Relaxed structures: In7GaTe8

In In7GaTe8, one In atom in 14 (site 5 of 5) was replaced by Cd or Sn. All runs used one cell of 32 atoms, in which the atoms and the lattice relaxed.

In7GaTe8 (C2), relaxed in r2SCAN (our DFT code):
{"group": "C2", "cell": {"a": 11.141, "b": 8.594, "c": 11.173, "beta": 100.76}, "sites": [["Ga", "2a", 0, 0.8718, 0], ["In", "2a", 0, 0.3626, 0], ["In", "2b", 0, 0.381, 0.5], ["In", "2b", 0, 0.8977, 0.5], ["In", "4c", 0.2422, 0.8693, 0.7579], ["In", "4c", 0.2435, 0.8739, 0.2506], ["Te", "4c", 0.0251, 0.7, 0.2012], ["Te", "4c", 0.0387, 0.1964, 0.7142], ["Te", "4c", 0.2023, 0.0448, 0.0306], ["Te", "4c", 0.2168, 0.559, 0.5368]]}

In7GaTe8 (C2), relaxed in SOGGA (VASP):
{"group": "C2", "cell": {"a": 10.68, "b": 8.183, "c": 10.73, "beta": 99.42}, "sites": [["Ga", "2a", 0, 0.8741, 0], ["In", "2a", 0, 0.3745, 0], ["In", "2b", 0, 0.3761, 0.5], ["In", "2b", 0, 0.8751, 0.5], ["In", "4c", 0.2461, 0.8745, 0.2496], ["In", "4c", 0.2471, 0.3758, 0.2487], ["Te", "4c", 0.0202, 0.6899, 0.2082], ["Te", "4c", 0.031, 0.1827, 0.7211], ["Te", "4c", 0.2094, 0.0586, 0.0254], ["Te", "4c", 0.2226, 0.5686, 0.529]]}

In7GaTe8 (C2), relaxed in HSE06 (VASP):
{"group": "C2", "cell": {"a": 11.035, "b": 8.581, "c": 11.116, "beta": 100.37}, "sites": [["Ga", "2a", 0, 0.8743, 0], ["In", "2a", 0, 0.3732, 0], ["In", "2b", 0, 0.3765, 0.5], ["In", "2b", 0, 0.8851, 0.5], ["In", "4c", 0.2455, 0.8746, 0.249], ["In", "4c", 0.2488, 0.8708, 0.7547], ["Te", "4c", 0.0254, 0.7015, 0.202], ["Te", "4c", 0.0371, 0.1951, 0.7153], ["Te", "4c", 0.2037, 0.0471, 0.0301], ["Te", "4c", 0.2172, 0.5563, 0.536]]}

Cd substituting for In (site 5 of 5) in In7GaTe8 (C2), 1 in 14, relaxed in r2SCAN (our DFT code):
32
Lattice="0 8.536 0 -11.083 0 -0.0459 3.6175 4.268 10.9683" pbc="T T T"
Ga -11.062 7.448 -0.03
Te -8.905 0.448 0.329
Te -3.347 4.62 0.314
In -5.377 7.315 0.309
Te -5.7 1.688 2.174
Te -0.056 5.985 2.239
In -8.812 3.442 2.432
In -3.34 3.123 2.717
In -8.812 7.528 2.745
Te -6.542 5.877 3.034
In -3.168 7.199 3.017
Te -0.906 1.759 3.137
Te -3.392 4.739 5.059
Te -8.831 9.048 5.116
In -6.503 2.893 5.45
Cd -6.503 7.383 5.45
In -0.962 3.388 5.473
In -0.962 8.081 5.473
Te -4.176 9.048 5.784
Te 1.469 4.739 5.886
Te -1.018 10.295 7.808
Te -6.465 5.877 7.865
In 1.244 7.199 7.928
In -4.195 7.528 8.154
In 1.416 11.659 8.228
In -4.195 3.442 8.468
Te -1.868 5.985 8.706
Te -7.307 10.224 8.725
Te 1.423 4.62 10.631
In 3.453 7.315 10.637
Te -4.102 8.984 10.57
Ga -1.945 7.448 10.929

Cd substituting for In (site 5 of 5) in In7GaTe8 (C2), 1 in 14, relaxed in PBEsol (our DFT code):
32
Lattice="0 8.1765 0 -10.7987 0 -0.116 3.5952 4.0882 10.7116" pbc="T T T"
In -5.424 7.097 -0.025
Ga 0.005 7.134 0.027
Te -8.595 0.448 0.216
Te -3.207 4.542 0.222
Te -5.538 1.548 2.129
Te -0.122 5.642 2.233
In -8.541 3.068 2.568
In -3.203 3.061 2.62
In -8.568 7.149 2.628
In -3.213 7.141 2.682
Te -6.257 5.568 2.916
Te -0.859 1.531 2.975
Te -8.636 8.767 4.934
Te -3.237 4.651 4.967
In -6.301 3.099 5.269
In -0.902 3.105 5.327
Cd -6.301 7.176 5.269
In -0.902 7.278 5.327
Te -3.967 8.767 5.604
Te 1.433 4.651 5.686
Te -6.346 5.568 7.622
Te -0.945 9.707 7.678
In -4.035 7.149 7.91
In 1.409 7.141 7.972
In -4.062 11.245 7.97
In 1.399 11.238 8.034
Te -1.682 5.642 8.421
Te -7.065 9.725 8.409
Te -4.008 8.624 10.321
Te 1.403 4.542 10.431
In -7.178 7.097 10.563
Ga -1.809 7.134 10.627

Cd substituting for In (site 5 of 5) in In7GaTe8 (C2), 1 in 14, relaxed in SOGGA (VASP):
32
Lattice="0 8.0719 0 -10.6858 0 -0.1476 3.5901 4.0359 10.6083" pbc="T T T"
In -5.366 7.025 -0.055
Ga 0.006 7.049 0.021
Te -8.485 0.472 0.175
Te -3.149 4.512 0.201
Te -5.491 1.506 2.111
Te -0.132 5.548 2.222
In -8.459 3.03 2.519
In -3.159 3.022 2.59
In -3.169 7.05 2.626
In -8.466 7.058 2.576
Te -6.162 5.469 2.848
Te -0.821 1.479 2.92
Te -3.201 4.619 4.931
Te -8.549 8.677 4.88
In -6.219 3.05 5.193
Cd -6.219 7.08 5.193
In -0.876 3.054 5.267
In -0.876 7.152 5.267
Te -3.89 8.677 5.507
Te 1.448 4.619 5.604
Te -6.277 5.469 7.539
Te -0.932 9.551 7.615
In -3.973 7.058 7.811
In -3.979 3.03 7.868
In 1.416 7.05 7.909
In 1.406 11.094 7.945
Te -1.62 5.548 8.312
Te -6.948 9.578 8.276
Te -3.954 8.544 10.212
Te 1.396 4.512 10.333
In -7.073 7.025 10.442
Ga -1.759 7.049 10.514

Cd substituting for In (site 5 of 5) in In7GaTe8 (C2), 1 in 14, relaxed in HSE06 (VASP):
32
Lattice="0 8.4456 0 -10.9573 0 -0.1104 3.6405 4.2228 10.9215" pbc="T T T"
Ga -10.943 7.374 -0.087
In -5.491 7.301 0.04
Te -8.757 0.414 0.252
Te -3.288 4.608 0.265
Te -5.612 1.67 2.143
Te -0.09 5.919 2.25
In -8.664 3.259 2.58
In -3.264 3.131 2.664
In -8.699 7.414 2.673
In -3.249 7.257 2.799
Te -6.416 5.801 2.982
Te -0.895 1.674 3.088
Te -3.29 4.717 5.013
Te -8.738 8.984 5.004
In -6.398 3.062 5.378
In -0.919 3.264 5.433
Cd -6.398 7.358 5.378
In -0.919 7.739 5.433
Te -4.058 8.984 5.751
Te 1.452 4.717 5.854
Te -6.38 5.801 7.774
Te -0.943 10.119 7.778
In 1.411 7.257 8.068
In -4.097 7.414 8.083
In -4.131 3.259 8.176
In 1.426 11.576 8.202
Te -1.748 5.919 8.616
Te -7.184 10.115 8.613
Te -4.039 8.859 10.504
Te 1.45 4.608 10.601
In -7.305 7.301 10.716
Ga -1.852 7.374 10.843

Sn substituting for In (site 5 of 5) in In7GaTe8 (C2), 1 in 14, relaxed in r2SCAN (our DFT code):
32
Lattice="0 8.5874 0 -11.1446 0 0.0248 3.5671 4.2937 11.0281" pbc="T T T"
Ga -5.607 3.184 0.048
In -5.595 7.345 0.056
Te -8.945 0.409 0.331
Te -3.397 4.657 0.354
Te -0.103 6.033 2.199
Te -5.719 1.709 2.257
In -3.12 7.416 2.632
In -8.813 3.343 2.692
In -3.375 3.188 2.779
In -8.931 7.57 2.766
Te -6.636 5.921 3.058
Te -0.998 1.707 3.178
Te -3.366 4.806 5.103
Te -8.929 9.133 5.121
In -6.575 3.12 5.533
In -1.003 3.323 5.52
Sn -6.575 7.463 5.533
In -1.003 7.825 5.52
Te 1.36 4.806 5.938
Te -4.221 9.133 5.944
Te -1.007 10.295 7.863
Te -6.514 5.921 8.008
In -4.219 7.57 8.3
In 1.37 11.776 8.262
In -4.337 3.343 8.373
In 1.115 7.416 8.408
Te -1.902 6.033 8.842
Te -7.431 10.296 8.808
Te 1.392 4.657 10.687
Te -4.205 8.996 10.735
In -7.555 7.345 11.009
Ga -7.543 11.771 11.018

Sn substituting for In (site 5 of 5) in In7GaTe8 (C2), 1 in 14, relaxed in PBEsol (our DFT code):
32
Lattice="0 8.2299 0 -10.7946 0 -0.1337 3.6114 4.1149 10.7849" pbc="T T T"
Ga -5.409 3.071 -0.067
Ga -10.783 7.186 -0.133
In -0.004 3.075 0.014
Te -8.601 0.477 0.159
Te -3.211 4.574 0.23
Te -5.547 1.569 2.149
Te -0.132 5.708 2.223
In -8.573 3.105 2.551
In -3.201 3.084 2.63
In -8.577 7.23 2.566
In -3.169 7.191 2.616
Te -6.29 5.571 2.825
Te -0.861 1.535 3.007
Te -8.688 8.817 4.921
Te -3.235 4.67 4.993
In -6.29 3.049 5.292
Sn -6.29 7.16 5.292
In -0.893 3.113 5.359
In -0.893 7.233 5.359
Te 1.449 4.67 5.725
Te -3.893 8.817 5.663
Te -0.925 9.765 7.711
Te -6.29 5.571 7.76
In -4.007 3.105 8.033
In -4.003 7.23 8.018
In 1.384 7.191 8.102
In 1.415 11.314 8.088
Te -7.033 9.799 8.435
Te -1.654 5.708 8.495
Te -3.979 8.707 10.425
Te 1.425 4.574 10.488
In -1.782 11.305 10.704

Sn substituting for In (site 5 of 5) in In7GaTe8 (C2), 1 in 14, relaxed in SOGGA (VASP):
32
Lattice="0 8.0994 0 -10.6878 0 -0.1874 3.6301 4.0497 10.6778" pbc="T T T"
Ga -10.675 7.068 -0.184
In -0.007 3.028 0.003
Te -8.494 0.489 0.107
Te -3.159 4.528 0.188
Te -5.505 1.51 2.122
Te -0.135 5.581 2.222
In -8.488 3.041 2.474
In -8.476 7.11 2.509
In -3.164 3.038 2.588
In -3.138 7.069 2.587
Te -6.197 5.442 2.745
Te -0.826 1.488 2.934
Te -8.617 8.731 4.836
Te -3.195 4.629 4.952
In -6.201 3.03 5.198
Sn -6.201 7.079 5.198
In -0.857 3.057 5.292
In -0.857 7.121 5.292
Te 1.481 4.629 5.633
Te -3.785 8.731 5.56
Te -6.205 5.442 7.652
Te -0.887 9.587 7.65
In -3.925 7.11 7.888
In -3.914 11.14 7.922
In 1.424 7.069 7.997
In 1.45 11.137 7.996
Te -6.896 9.61 8.275
Te -1.579 5.581 8.362
Te -3.908 8.589 10.29
Te 1.445 4.528 10.396
Ga -1.726 7.068 10.58
In -1.707 11.128 10.581

Sn substituting for In (site 5 of 5) in In7GaTe8 (C2), 1 in 14, relaxed in HSE06 (VASP):
32
Lattice="0 8.5383 0 -11.074 0 -0.0276 3.5962 4.2691 10.9557" pbc="T T T"
Ga -5.56 3.191 0.003
In -5.562 7.47 -0.001
Te -8.869 0.406 0.3
Te -3.357 4.658 0.323
Te -5.677 1.702 2.209
Te -0.118 5.983 2.197
In -3.197 7.358 2.648
In -8.788 3.158 2.684
In -3.324 3.167 2.719
In -8.858 7.475 2.704
Te -0.966 1.681 3.119
Te -6.55 5.878 3.051
Te -8.94 9.08 5.026
Te -3.318 4.759 5.064
In -6.507 3.315 5.457
In -0.97 3.251 5.471
Sn -6.507 7.521 5.457
In -0.97 7.668 5.471
Te 1.377 4.759 5.878
Te -4.075 9.08 5.889
Te -0.975 10.219 7.823
Te -6.465 5.878 7.863
In -4.157 7.475 8.211
In -4.227 11.696 8.231
In 1.383 11.705 8.223
In 1.256 7.358 8.294
Te -1.823 5.983 8.745
Te -7.337 10.24 8.705
Te 1.417 4.658 10.619
Te -4.146 8.944 10.614
In -7.453 7.47 10.915
Ga -7.455 11.73 10.911
